Relaxed structures: YAu8Al2

In YAu8Al2, one Y atom in 4 was replaced by Zr or La. All runs used one cell of 44 atoms, in which the atoms and the lattice relaxed.

YAu8Al2 (C2/m), relaxed in PBEsol:
{"group": "C2/m", "cell": {"a": 13.837, "b": 4.259, "c": 7.421, "beta": 117.04}, "sites": [["Al", "4i", 0.221, 0.5, 0.6946], ["Au", "4i", 0.0433, 0.5, 0.738], ["Au", "4i", 0.0993, 0, 0.4661], ["Au", "4i", 0.1639, 0.5, 0.2859], ["Au", "4i", 0.1862, 0, 0.8965], ["Y", "2a", 0, 0, 0]]}

YAu8Al2 (C2/m), relaxed in HSE06:
{"group": "C2/m", "cell": {"a": 13.933, "b": 4.299, "c": 7.514, "beta": 117.28}, "sites": [["Al", "4i", 0.2212, 0.5, 0.6975], ["Au", "4i", 0.0439, 0.5, 0.74], ["Au", "4i", 0.0986, 0, 0.4657], ["Au", "4i", 0.1652, 0.5, 0.2916], ["Au", "4i", 0.1875, 0, 0.8944], ["Y", "2a", 0, 0, 0]]}

Zr substituting for Y in YAu8Al2 (C2/m), 1 in 4, relaxed in r2SCAN:
{"group": "C2/m", "cell": {"a": 15.001, "b": 8.555, "c": 12.406, "beta": 94.94}, "sites": [["Al", "4i", 0.0071, 0, 0.7198], ["Al", "4i", 0.0118, 0.5, 0.7251], ["Al", "8j", 0.2373, 0.2495, 0.7813], ["Au", "4i", 0.0959, 0.5, 0.4572], ["Au", "4i", 0.0974, 0, 0.4608], ["Au", "4i", 0.1436, 0, 0.1802], ["Au", "4i", 0.1467, 0.5, 0.1884], ["Au", "4i", 0.1774, 0.5, 0.8941], ["Au", "4i", 0.1842, 0, 0.6693], ["Au", "4i", 0.1847, 0, 0.9065], ["Au", "4i", 0.1907, 0.5, 0.6642], ["Au", "8j", 0.0566, 0.2407, 0.8397], ["Au", "8j", 0.0666, 0.2533, 0.6046], ["Au", "8j", 0.1076, 0.2482, 0.3154], ["Au", "8j", 0.1493, 0.2527, 0.0434], ["Y", "2b", 0, 0.5, 0], ["Y", "4f", 0.25, 0.25, 0.5], ["Zr", "2a", 0, 0, 0]]}

Zr substituting for Y in YAu8Al2 (C2/m), 1 in 4, relaxed in PBEsol:
{"group": "C2/m", "cell": {"a": 14.658, "b": 8.57, "c": 12.316, "beta": 94.81}, "sites": [["Al", "4i", 0.0126, 0, 0.719], ["Al", "4i", 0.0158, 0.5, 0.7244], ["Al", "8j", 0.2324, 0.2493, 0.7825], ["Au", "4i", 0.0962, 0.5, 0.4559], ["Au", "4i", 0.097, 0, 0.4587], ["Au", "4i", 0.142, 0, 0.1814], ["Au", "4i", 0.1464, 0.5, 0.188], ["Au", "4i", 0.1789, 0.5, 0.8973], ["Au", "4i", 0.1824, 0, 0.9068], ["Au", "4i", 0.1881, 0, 0.6659], ["Au", "4i", 0.1938, 0.5, 0.6632], ["Au", "8j", 0.0539, 0.2428, 0.8408], ["Au", "8j", 0.0671, 0.2532, 0.6025], ["Au", "8j", 0.1085, 0.2486, 0.3147], ["Au", "8j", 0.1488, 0.2516, 0.0448], ["Y", "2b", 0, 0.5, 0], ["Y", "4f", 0.25, 0.25, 0.5], ["Zr", "2a", 0, 0, 0]]}

Zr substituting for Y in YAu8Al2 (C2/m), 1 in 4, relaxed in HSE06:
{"group": "C2/m", "cell": {"a": 14.88, "b": 8.665, "c": 12.322, "beta": 94.73}, "sites": [["Al", "4i", 0.0097, 0, 0.7205], ["Al", "4i", 0.0142, 0.5, 0.7249], ["Al", "8j", 0.2335, 0.2491, 0.7824], ["Au", "4i", 0.0968, 0.5, 0.4548], ["Au", "4i", 0.0974, 0, 0.4585], ["Au", "4i", 0.1441, 0, 0.1812], ["Au", "4i", 0.1489, 0.5, 0.1909], ["Au", "4i", 0.1778, 0.5, 0.897], ["Au", "4i", 0.1834, 0, 0.9098], ["Au", "4i", 0.1836, 0, 0.6686], ["Au", "4i", 0.1915, 0.5, 0.6641], ["Au", "8j", 0.0561, 0.2414, 0.8401], ["Au", "8j", 0.0666, 0.2538, 0.6018], ["Au", "8j", 0.1071, 0.2478, 0.3133], ["Au", "8j", 0.1478, 0.2532, 0.046], ["Y", "2b", 0, 0.5, 0], ["Y", "4f", 0.25, 0.25, 0.5], ["Zr", "2a", 0, 0, 0]]}

La substituting for Y in YAu8Al2 (C2/m), 1 in 4, relaxed in r2SCAN:
{"group": "C2/m", "cell": {"a": 15.343, "b": 8.472, "c": 12.529, "beta": 95.73}, "sites": [["Al", "4i", 0.0097, 0.5, 0.7209], ["Al", "4i", 0.01, 0, 0.72], ["Al", "8j", 0.2438, 0.2495, 0.7749], ["Au", "4i", 0.0984, 0, 0.4578], ["Au", "4i", 0.0985, 0.5, 0.457], ["Au", "4i", 0.1413, 0.5, 0.1855], ["Au", "4i", 0.1482, 0, 0.189], ["Au", "4i", 0.1847, 0.5, 0.6644], ["Au", "4i", 0.1864, 0.5, 0.8985], ["Au", "4i", 0.1876, 0, 0.6643], ["Au", "4i", 0.1892, 0, 0.8968], ["Au", "8j", 0.0652, 0.2494, 0.5983], ["Au", "8j", 0.0693, 0.2516, 0.8309], ["Au", "8j", 0.1021, 0.2493, 0.3135], ["Au", "8j", 0.1566, 0.2516, 0.0413], ["La", "2a", 0, 0, 0], ["Y", "2b", 0, 0.5, 0], ["Y", "4f", 0.25, 0.25, 0.5]]}

La substituting for Y in YAu8Al2 (C2/m), 1 in 4, relaxed in PBEsol:
{"group": "C2/m", "cell": {"a": 15.044, "b": 8.488, "c": 12.404, "beta": 95.63}, "sites": [["Al", "4i", 0.0129, 0.5, 0.7203], ["Al", "4i", 0.0138, 0, 0.7201], ["Al", "8j", 0.2404, 0.2498, 0.775], ["Au", "4i", 0.098, 0, 0.4559], ["Au", "4i", 0.0981, 0.5, 0.4555], ["Au", "4i", 0.142, 0.5, 0.1866], ["Au", "4i", 0.1482, 0, 0.1895], ["Au", "4i", 0.1855, 0.5, 0.9008], ["Au", "4i", 0.1861, 0.5, 0.6632], ["Au", "4i", 0.188, 0, 0.8983], ["Au", "4i", 0.1893, 0, 0.6629], ["Au", "8j", 0.0663, 0.2491, 0.5965], ["Au", "8j", 0.0676, 0.2519, 0.8325], ["Au", "8j", 0.1017, 0.2494, 0.3126], ["Au", "8j", 0.1568, 0.2513, 0.043], ["La", "2a", 0, 0, 0], ["Y", "2b", 0, 0.5, 0], ["Y", "4f", 0.25, 0.25, 0.5]]}

La substituting for Y in YAu8Al2 (C2/m), 1 in 4, relaxed in HSE06:
{"group": "C2/m", "cell": {"a": 15.236, "b": 8.574, "c": 12.458, "beta": 95.55}, "sites": [["Al", "4i", 0.012, 0.5, 0.7208], ["Al", "4i", 0.0129, 0, 0.7195], ["Al", "8j", 0.2418, 0.2498, 0.7747], ["Au", "4i", 0.0988, 0.5, 0.4546], ["Au", "4i", 0.0988, 0, 0.4553], ["Au", "4i", 0.1434, 0.5, 0.188], ["Au", "4i", 0.1502, 0, 0.1911], ["Au", "4i", 0.1842, 0.5, 0.664], ["Au", "4i", 0.1854, 0.5, 0.9012], ["Au", "4i", 0.1876, 0, 0.6639], ["Au", "4i", 0.1884, 0, 0.899], ["Au", "8j", 0.0664, 0.2492, 0.5957], ["Au", "8j", 0.0697, 0.2516, 0.8313], ["Au", "8j", 0.0996, 0.2491, 0.311], ["Au", "8j", 0.1565, 0.2515, 0.0435], ["La", "2a", 0, 0, 0], ["Y", "2b", 0, 0.5, 0], ["Y", "4f", 0.25, 0.25, 0.5]]}
